LiZr4In (Cmmm)

This crystal was derived from ScZr4In (Cmmm) by replacing Sc by Li.

Method
Structure relaxed by r2SCAN in a DFT program. Relaxed separately: the hybrid HSE06, PBEsol and the hybrid HSE12s+SOC.

Computing times, on virtual CPUs of a shared AMD EPYC server
Method | k-points | One run
r2SCAN | 10×10×9 | 90 s on 1 CPU
PBEsol | 10×10×9 | 90 s on 1 CPU
r2SCAN+SOC | 10×10×9 | 77 s on 2 CPUs
HSE12s+SOC | 8×8×7 | 2.5 min on 16 CPUs
HSE06 | 8×8×7 | 40 s on 6 CPUs
One run is the wall time to compute the 6-atom cell from scratch, at fixed geometry with those k-points, plus any analysis of its bands, orbitals and charges, which differs between methods.

HSE06 tends to make a metal's bands too wide and its moments too large, so a GGA is often nearer to measurement. HSE12s+SOC tends to make a metal's bands too wide and its moments too large, so a GGA is often nearer to measurement. HSE12s is a refit of the screened hybrid HSE06, with more exact exchange of half the range. The density of states is a broadened average over interpolated bands, and can be 20% or more from the value at the Fermi level itself.

Structure
data_LiZr4In
_symmetry_space_group_name_H-M 'Cmmm'
_symmetry_Int_Tables_number 65
_cell_length_a 4.301
_cell_length_b 14.17
_cell_length_c 4.336
_cell_angle_alpha 90
_cell_angle_beta 90
_cell_angle_gamma 90
loop_
_atom_site_label
_atom_site_fract_x
_atom_site_fract_y
_atom_site_fract_z
Li1 0 0 0
Zr1 0 0.3291 0
Zr2 0 0.1681 0.5
In1 0 0.5 0.5

Stability
At 0 K, PBEsol finds no imaginary vibration at the zone centre.

Properties
Property | Method and value
Formation energy (eV/atom) | r2SCAN gives −0.121, HSE06 gives −0.104, PBEsol gives −0.120
Volume per atom (Å³) | r2SCAN gives 22.02, HSE06 gives 22.34, PBEsol gives 21.04, HSE12s+SOC gives 22.38
Bulk modulus (GPa) | PBEsol gives 73
Density of states at E_F (states/eV per atom) | r2SCAN gives 0.87, HSE06 gives 0.59, PBEsol gives 0.79, HSE12s+SOC gives 0.72
Shear modulus (GPa) | PBEsol gives 27
Debye temperature from elasticity (K) | PBEsol gives 251
Highest phonon at Γ (cm⁻¹) | HSE06 gives 350, PBEsol gives 362

It has no band gap in r2SCAN, and the states at the Fermi level are mainly Zr d. It has none in HSE12s+SOC or HSE06 either. The machine-learned potential PET-MAD-S 1.6 has no result, as it relaxes the crystal to another structure.